Relaxed structures: Sn3Si2C3

Hydrostatic pressure was applied to Sn3Si2C3. The atoms and the lattice relaxed at each pressure.

Sn3Si2C3 (Amm2), at 3 GPa, relaxed in PBE (VASP):
{"group": "Amm2", "cell": {"a": 3.375, "b": 6.171, "c": 13.602}, "sites": [["C", "2b", 0.5, 0, 0.3257], ["C", "4e", 0.5, 0.2062, 0.2719], ["Si", "2a", 0, 0, 0.0146], ["Si", "2a", 0, 0, 0.4201], ["Sn", "2b", 0.5, 0, 0.8662], ["Sn", "4d", 0, 0.2294, 0.6649]]}

Sn3Si2C3 (Amm2), at 6 GPa, relaxed in PBE (VASP):
{"group": "Amm2", "cell": {"a": 3.32, "b": 6.13, "c": 13.416}, "sites": [["C", "2b", 0.5, 0, 0.327], ["C", "4e", 0.5, 0.2063, 0.272], ["Si", "2a", 0, 0, 0.0144], ["Si", "2a", 0, 0, 0.4228], ["Sn", "2b", 0.5, 0, 0.8656], ["Sn", "4d", 0, 0.2281, 0.6631]]}

Sn3Si2C3 (Amm2), at 9 GPa, relaxed in PBE (VASP):
{"group": "Amm2", "cell": {"a": 3.268, "b": 6.097, "c": 13.276}, "sites": [["C", "2b", 0.5, 0, 0.328], ["C", "4e", 0.5, 0.2062, 0.2723], ["Si", "2a", 0, 0, 0.0143], ["Si", "2a", 0, 0, 0.4253], ["Sn", "2b", 0.5, 0, 0.865], ["Sn", "4d", 0, 0.2269, 0.6614]]}
